CuPbSTe (R3m)

This crystal was derived from HgZnSTe (R3m; itself made from HgZnTe2 by substitution) by replacing Zn by Pb, then replacing Hg by Be, then replacing Be by Cu.

The geometry is from rev-vdW-DF2 (Quantum ESPRESSO, 60 Ry cutoff) under symmetry constraints.

Computing times, on virtual CPUs of a shared server
Method | k-points | One run
rev-vdW-DF2 (Quantum ESPRESSO) | 10×10×10 | 3.3 min on 8 CPUs
r2SCAN+rVV10 (VASP) | 10×10×10 | not given
One run is the wall time to compute the 4-atom cell from scratch, at fixed geometry with those k-points, plus any analysis of its bands, orbitals and charges, which differs between methods.

A machine-learned potential finds that this structure, once disturbed, distorts and gains at least 27 meV per atom. The density of states is a broadened average over interpolated bands, and can be 20% or more from the value at the Fermi level itself. The formation energy's elemental references include the S8 molecule. The Fermi velocity is from interpolated bands, which at times puts it 10 to 20% too low.

The crystal is trigonal (R3m). Its primitive cell in extended XYZ format, in Å:
4
Lattice="-1.7404 3.0145 0 -3.4808 0 0 1.7404 -1.0048 9.476" pbc="T T T"
S -1.74 1.005 8.46
Pb -1.74 1.005 5.731
Te 0 0 2.476
Cu -3.481 2.01 9.392

Method | Formation energy (eV/atom) | Volume per atom (Å³) | Density of states at E_F (states/eV per atom) | Mean Fermi velocity (10⁵ m/s)
rev-vdW-DF2 | −0.105 | 24.86 | 0.61 | 6.0

It has no band gap in rev-vdW-DF2, and the states at the Fermi level are mainly Te p, S p and Cu d.